Relaxed structures: InGaPAs

In InGaPAs, one P atom in 8 (next to 1 Ga and 3 In) was replaced by O or Sn. All runs used one cell of 32 atoms, in which the atoms and the lattice relaxed.

InGaPAs (R3m), relaxed in PBE (VASP):
{"group": "R3m", "cell": {"a": 4.137, "c": 40.679}, "sites": [["As", "3a", 0, 0, 0.5019], ["As", "3a", 0, 0, 0.7442], ["Ga", "3a", 0, 0, 0.0576], ["Ga", "3a", 0, 0, 0.3146], ["In", "3a", 0, 0, 0.5672], ["In", "3a", 0, 0, 0.8097], ["P", "3a", 0, 0, 0.256], ["P", "3a", 0, 0, 0.9989]]}

O substituting for P (next to 1 Ga and 3 In) in InGaPAs (R3m), 1 in 8, relaxed in PBE (VASP):
{"group": "R3m", "cell": {"a": 8.214, "c": 40.348}, "sites": [["As", "3a", 0, 0, 0.2557], ["As", "3a", 0, 0, 0.4984], ["As", "9b", 0, 0.5, 0.2563], ["As", "9b", 0.0055, 0.5028, 0.4965], ["Ga", "3a", 0, 0, 0.6904], ["Ga", "3a", 0, 0, 0.9428], ["Ga", "9b", 0.1672, 0.3344, 0.2765], ["Ga", "9b", 0.1672, 0.3345, 0.0192], ["In", "3a", 0, 0, 0.1879], ["In", "3a", 0, 0, 0.4329], ["In", "9b", 0.0257, 0.5128, 0.4304], ["In", "9b", 0.1671, 0.3341, 0.5239], ["O", "3a", 0, 0, 0.7405], ["P", "3a", 0, 0, 0.0017], ["P", "9b", 0.0014, 0.5007, 0.7444], ["P", "9b", 0.1681, 0.3362, 0.336]]}

Sn substituting for P (next to 1 Ga and 3 In) in InGaPAs (R3m), 1 in 8, spin-polarized, relaxed in PBE (VASP):
{"group": "R3m", "cell": {"a": 8.31, "c": 41.262}, "sites": [["As", "3a", 0, 0, 0.5024], ["As", "3a", 0, 0, 0.7437], ["As", "9b", 0.0053, 0.5027, 0.5002], ["As", "9b", 0.1669, 0.3338, 0.0778], ["Ga", "3a", 0, 0, 0.0581], ["Ga", "3a", 0, 0, 0.3189], ["Ga", "9b", 0.1671, 0.3342, 0.6485], ["Ga", "9b", 0.1674, 0.3349, 0.3915], ["In", "3a", 0, 0, 0.5673], ["In", "3a", 0, 0, 0.807], ["In", "9b", 0.0181, 0.5091, 0.5643], ["In", "9b", 0.1675, 0.3349, 0.1429], ["P", "3a", 0, 0, 0.9996], ["P", "9b", 0.1667, 0.3334, 0.5898], ["P", "9b", 0.1678, 0.3357, 0.3337], ["Sn", "3a", 0, 0, 0.2566]]}
